Relaxed structures: Mg3Cd5Se2Te6

In Mg3Cd5Se2Te6, one Te atom in 18 (site 6 of 6) was replaced by As or Sb. All runs used one cell of 48 atoms, in which the atoms and the lattice relaxed.

Mg3Cd5Se2Te6 (Cm), relaxed in LDA:
{"group": "Cm", "cell": {"a": 7.703, "b": 4.447, "c": 29.12, "beta": 95.05}, "sites": [["Cd", "2a", 0.2461, 0.5, 0.2383], ["Cd", "2a", 0.2515, 0, 0.7546], ["Cd", "2a", 0.3745, 0, 0.1235], ["Cd", "2a", 0.3751, 0.5, 0.6252], ["Cd", "2a", 0.4985, 0, 0.4955], ["Mg", "2a", 0.004, 0, 0.012], ["Mg", "2a", 0.1226, 0, 0.3677], ["Mg", "2a", 0.128, 0.5, 0.884], ["Se", "2a", 0.2162, 0.5, 0.1486], ["Se", "2a", 0.3445, 0, 0.0333], ["Te", "2a", 0.0908, 0, 0.2726], ["Te", "2a", 0.0963, 0.5, 0.789], ["Te", "2a", 0.2198, 0, 0.6593], ["Te", "2a", 0.3433, 0.5, 0.5298], ["Te", "2a", 0.4667, 0, 0.4], ["Te", "2a", 0.4723, 0.5, 0.9168]]}

As substituting for Te (site 6 of 6) in Mg3Cd5Se2Te6 (Cm), 1 in 18, spin-polarized, relaxed in LDA:
48
Lattice="-6.627 -3.8261 -0.0002 6.6279 -3.8277 0.0001 2.2097 1.2758 29.0449" pbc="T T T"
Te -2.208 -3.826 2.384
Te 2.21 -3.827 2.384
Te 0.001 0.001 2.381
Mg 0.001 -5.103 3.335
Mg -2.208 -1.275 3.335
Mg 2.209 -1.275 3.335
Te 0.001 -5.102 6.11
Te -2.208 -1.275 6.11
Te 2.21 -1.275 6.11
Cd -4.418 -2.55 7.132
Cd 0.001 -2.551 7.132
Cd 4.419 -2.552 7.132
Te -4.418 -2.55 9.896
Te 0.001 -2.551 9.896
Te 4.419 -2.552 9.896
Cd -2.209 -3.827 10.93
Cd 2.21 -3.827 10.93
Cd 0 0 10.93
Te -2.209 -3.827 13.679
Te 2.21 -3.827 13.68
Te 0 0 13.68
Cd 0 -5.103 14.733
Cd -2.21 -1.276 14.733
Cd 2.209 -1.276 14.733
Te 0.009 -5.109 17.471
Te -2.221 -1.282 17.471
Te 2.208 -1.265 17.471
Mg -0.001 -2.552 18.448
Mg 4.417 -2.553 18.448
Mg -4.42 -2.552 18.536
As -4.417 -2.55 21.073
Te 0 -2.55 21.198
Te 4.419 -2.552 21.198
Cd 2.208 -4.032 22.059
Cd -2.387 -3.725 22.059
Cd 0.177 0.102 22.06
Se -2.207 -3.826 24.68
Se 2.212 -3.826 24.68
Se 0.002 0.001 24.68
Cd 0.006 -5.104 25.409
Cd -2.211 -1.277 25.409
Cd 2.211 -1.27 25.409
Se 0.001 -5.101 28.043
Se -2.205 -1.273 28.042
Se 2.211 -1.277 28.043
Mg 0.002 -2.55 28.648
Mg 4.42 -2.551 28.648
Mg -4.416 -2.55 28.644

Sb substituting for Te (site 6 of 6) in Mg3Cd5Se2Te6 (Cm), 1 in 18, spin-polarized, relaxed in LDA:
48
Lattice="-6.6478 -3.8381 0.0002 6.6489 -3.8401 -0.0001 2.2152 1.279 29.1474" pbc="T T T"
Te -2.216 -3.838 2.42
Te 2.217 -3.84 2.42
Te 0.001 0.001 2.426
Mg 0 -5.117 3.374
Mg -2.216 -1.28 3.374
Mg 2.218 -1.281 3.374
Te -0.001 -5.117 6.14
Te -2.214 -1.278 6.141
Te 2.217 -1.282 6.14
Cd -4.432 -2.559 7.145
Cd 0 -2.559 7.154
Cd 4.433 -2.56 7.154
Te -4.432 -2.559 9.909
Te 0.001 -2.559 9.919
Te 4.433 -2.56 9.919
Cd -2.218 -3.837 10.93
Cd 2.217 -3.843 10.93
Cd 0.002 0.001 10.93
Te 2.217 -3.854 13.686
Te -2.228 -3.832 13.687
Te 0.012 0.007 13.687
Cd -0.016 -5.109 14.712
Cd -2.2 -1.27 14.712
Cd 2.216 -1.3 14.712
Te -0.024 -5.106 17.465
Te -2.194 -1.267 17.465
Te 2.215 -1.308 17.465
Mg -4.434 -2.56 18.368
Mg -0.001 -2.56 18.478
Mg 4.431 -2.561 18.477
Sb -4.432 -2.559 21.099
Te -0.001 -2.559 21.252
Te 4.432 -2.562 21.252
Cd 2.214 -3.938 22.222
Cd -2.303 -3.792 22.223
Cd 0.083 0.048 22.225
Se -2.205 -3.845 24.833
Se 2.217 -3.828 24.833
Se -0.01 -0.006 24.835
Cd 0.012 -5.125 25.561
Cd -2.228 -1.286 25.56
Cd 2.217 -1.268 25.561
Se 0.002 -5.12 28.187
Se -2.217 -1.28 28.186
Se 2.216 -1.278 28.187
Mg -4.432 -2.559 28.802
Mg 0 -2.559 28.795
Mg 4.432 -2.56 28.795
